Orthorhombic HfZr2Ni3Ga3 from first principles

This crystal was modelled from HfNiGa (P-62m) by replacing 66.7% of the Hf by Zr in an ordered pattern.

Structure relaxed by r2SCAN in the program VASP. Relaxed separately: PBEsol (VASP) and the machine-learned potential PET-OMat-S.

Computing times, on virtual CPUs of a shared Intel Xeon server
Method | k-points | One run
r2SCAN (VASP) | 6×6×10 | not given
r2SCAN (GPAW) | 6×6×10 | 4.5 min on 8 CPUs
PBEsol (VASP) | 6×6×10 | not given
MS-B86bl (VASP) | 6×6×10 | not given
PET-OMat-S | n/a | under 1 s on 1 CPU
One run is the wall time to compute the 9-atom cell from scratch, at fixed geometry with those k-points, plus any analysis of its bands, orbitals and charges, which differs between methods.

The properties listed below are for a state with no moment on Ni. The density of states is a broadened average over interpolated bands, and can be 20% or more from the value at the Fermi level itself.

The crystal is orthorhombic, Amm2 (No. 38), with a = 3.418 Å, b = 11.821 Å, c = 6.855 Å. Its sites are Ni 2a (0, 0, 0.002), 4e (1/2, 0.1650, 0.499); Ga 4e (1/2, 0.1292, 0.130), 2b (1/2, 0, 0.740); Zr 4d (0, 0.2983, 0.298); Hf 2a (0, 0, 0.403).

At 0 K, PET-OMat-S finds it unstable, with imaginary vibration in a supercell of 72 atoms (down to 71i cm⁻¹).

Property | r2SCAN | PBEsol | PET-OMat-S
Formation energy (eV/atom) | −0.694 | −0.697 | −0.646
Volume per atom (Å³) | 15.39 | 15.13 | 15.69
Bulk modulus (GPa) | n/a | n/a | 138
Density of states within 0.4 eV of E_F (states/eV per atom) | 0.41 | 0.47 | n/a

It has no band gap in r2SCAN, and the states at the Fermi level are mainly Ni d and Zr d.